Relaxed structures: Bi2O3

Biaxial strain was applied to Bi2O3 in the (001) plane. Positive strain is tensile. The atoms and the rest of the lattice relaxed, so that the only stress is the imposed one.

Bi2O3 (P-421c), relaxed in r2SCAN (VASP):
{"group": "P-42_1c", "cell": {"a": 7.851, "c": 5.625}, "sites": [["Bi", "8e", 0.0264, 0.2584, 0.7594], ["O", "4d", 0, 0.5, 0.0978], ["O", "8e", 0.1802, 0.2112, 0.4545]]}

Bi2O3 (P-421c), -1% biaxial strain in the (001) plane, relaxed in r2SCAN (VASP):
{"group": "P-42_1c", "cell": {"a": 7.773, "c": 5.647}, "sites": [["Bi", "8e", 0.0235, 0.2562, 0.7616], ["O", "4d", 0, 0.5, 0.1018], ["O", "8e", 0.1845, 0.2102, 0.4623]]}

Bi2O3 (P-421c), -1% biaxial strain in the (001) plane, relaxed in PBEsol (VASP):
{"group": "P-42_1c", "cell": {"a": 7.693, "c": 5.565}, "sites": [["Bi", "8e", 0.0164, 0.2549, 0.7708], ["O", "4d", 0, 0.5, 0.0986], ["O", "8e", 0.1929, 0.2093, 0.4757]]}

Bi2O3 (P-421c), -0.5% biaxial strain in the (001) plane, relaxed in r2SCAN (VASP):
{"group": "P-42_1c", "cell": {"a": 7.812, "c": 5.637}, "sites": [["Bi", "8e", 0.025, 0.2573, 0.7605], ["O", "4d", 0, 0.5, 0.0999], ["O", "8e", 0.1824, 0.2107, 0.4584]]}

Bi2O3 (P-421c), -0.5% biaxial strain in the (001) plane, relaxed in PBEsol (VASP):
{"group": "P-42_1c", "cell": {"a": 7.732, "c": 5.558}, "sites": [["Bi", "8e", 0.0192, 0.256, 0.7697], ["O", "4d", 0, 0.5, 0.0967], ["O", "8e", 0.19, 0.21, 0.4701]]}

Bi2O3 (P-421c), +0.5% biaxial strain in the (001) plane, relaxed in r2SCAN (VASP):
{"group": "P-42_1c", "cell": {"a": 7.89, "c": 5.616}, "sites": [["Bi", "8e", 0.0277, 0.2594, 0.7582], ["O", "4d", 0, 0.5, 0.0961], ["O", "8e", 0.1782, 0.2117, 0.4508]]}

Bi2O3 (P-421c), +0.5% biaxial strain in the (001) plane, relaxed in PBEsol (VASP):
{"group": "P-42_1c", "cell": {"a": 7.809, "c": 5.543}, "sites": [["Bi", "8e", 0.0233, 0.2581, 0.7672], ["O", "4d", 0, 0.5, 0.093], ["O", "8e", 0.1847, 0.2111, 0.4605]]}

Bi2O3 (P-421c), +1% biaxial strain in the (001) plane, relaxed in r2SCAN (VASP):
{"group": "P-42_1c", "cell": {"a": 7.93, "c": 5.607}, "sites": [["Bi", "8e", 0.0289, 0.2605, 0.757], ["O", "4d", 0, 0.5, 0.0941], ["O", "8e", 0.1763, 0.2122, 0.4472]]}

Bi2O3 (P-421c), +1% biaxial strain in the (001) plane, relaxed in PBEsol (VASP):
{"group": "P-42_1c", "cell": {"a": 7.848, "c": 5.536}, "sites": [["Bi", "8e", 0.025, 0.2592, 0.7657], ["O", "4d", 0, 0.5, 0.091], ["O", "8e", 0.1822, 0.2116, 0.456]]}

Bi2O3 (P-421c), +1% biaxial strain in the (001) plane, other dimensions held, relaxed in r2SCAN (VASP):
{"group": "P-42_1c", "cell": {"a": 7.93, "c": 5.626}, "sites": [["Bi", "8e", 0.0292, 0.2605, 0.7557], ["O", "4d", 0, 0.5, 0.0938], ["O", "8e", 0.176, 0.2122, 0.4465]]}

Bi2O3 (P-421c), +1% biaxial strain in the (001) plane, other dimensions held, relaxed in PBEsol (VASP):
{"group": "P-42_1c", "cell": {"a": 7.848, "c": 5.55}, "sites": [["Bi", "8e", 0.0253, 0.2592, 0.7648], ["O", "4d", 0, 0.5, 0.0907], ["O", "8e", 0.182, 0.2116, 0.4554]]}
